ZrAgSi (P-6m2)

This crystal was built from ZrAgAl (P-6m2) by replacing Al by Si.

How was it computed?
The geometry is from r2SCAN (our DFT code, 500 eV cutoff) under symmetry constraints. Values from PBEsol (our DFT code) follow a separate relaxation.

Computing times, on virtual CPUs of a shared Intel Xeon server
Method | k-points | One run
r2SCAN (our DFT code) | 9×9×12 | 44 s on 1 CPU
PBEsol (our DFT code) | 9×9×12 | 22 s on 1 CPU
TPSS (VASP) | 9×9×12 | not given
r2SCAN-L (VASP) | 9×9×12 | not given
HSE06 (our DFT code) | 7×7×10 | 62 s on 2 CPUs
RPA@r2SCAN (VASP) | n/a | not given
One run is the wall time to compute the 3-atom cell from scratch, at fixed geometry with those k-points, plus any analysis of its bands, orbitals and charges, which differs between methods. The RPA's time for a cell covers about twenty starts of its program, on the primitive cell and several k-meshes, which count as one run.

A machine-learned potential finds that this structure, once disturbed, distorts and gains at least 9 meV per atom. The plasma energy is the unscreened one, from the bands' slopes on the Fermi surface, which was sampled on a fine grid of its own, and not on the k-mesh. It is not the plasmon's energy, which is shifted by transitions between bands. Among metals that have been measured, Drude fits to optical data mostly come within 10% of such values for simple and noble metals. They are up to about 40% lower for transition metals and their compounds, and lower still for strongly correlated ones. The mean over directions is a root mean square. The product ρλ of resistivity and mean free path follows from the Fermi surface alone, which was sampled on a fine grid of its own, and not on the k-mesh. It assumes one mean free path λ for all electrons, and gives neither ρ nor λ by itself. The smaller it is, the less resistivity a thin film's or wire's surfaces add. As a guide to real films it is rough: among metals that have been measured, fits to resistivity against thickness match it for some, and are larger for most, at times tenfold. The mean over directions is a harmonic one, and can be far from the value in any one direction: here the values in the basal plane and along c differ by a factor of up to 2.6.

Where are the atoms?
The crystal is hexagonal, P-6m2 (No. 187), with a = 4.331 Å, c = 3.232 Å. Its sites are Si 1f (2/3, 1/3, 1/2); Zr 1a (0, 0, 0); Ag 1d (1/3, 2/3, 1/2).

What does the calculation predict?
Property | Method and value
Formation energy (eV/atom) | r2SCAN gives −0.344, PBEsol gives −0.435
Volume per atom (Å³) | r2SCAN gives 17.50, PBEsol gives 17.07
Drude plasma energy (mean over directions), in eV | r2SCAN gives 2.60, PBEsol gives 2.51
Resistivity times mean free path, ρλ (mean over directions), in 10⁻¹⁶ Ω m² | r2SCAN gives 22.4, PBEsol gives 21.8

It has no band gap in r2SCAN, and the states at the Fermi level are mainly Zr d. It has none in HSE06 either.

What is known of its stability?
At 0 K, PBEsol finds no imaginary vibration at the zone centre, though the machine-learned potential PET-OMAD-S finds it unstable, with imaginary vibration in a supercell of 48 atoms (down to 66i cm⁻¹). The RPA's numerical error is about 5 meV per atom in a crystal with a clear gap and 15 in one without, or at times three times that, so it doesn't resolve smaller differences. In RPA@r2SCAN (VASP), at the r2SCAN geometry, this crystal's formation energy from the elements is −0.310 eV/atom.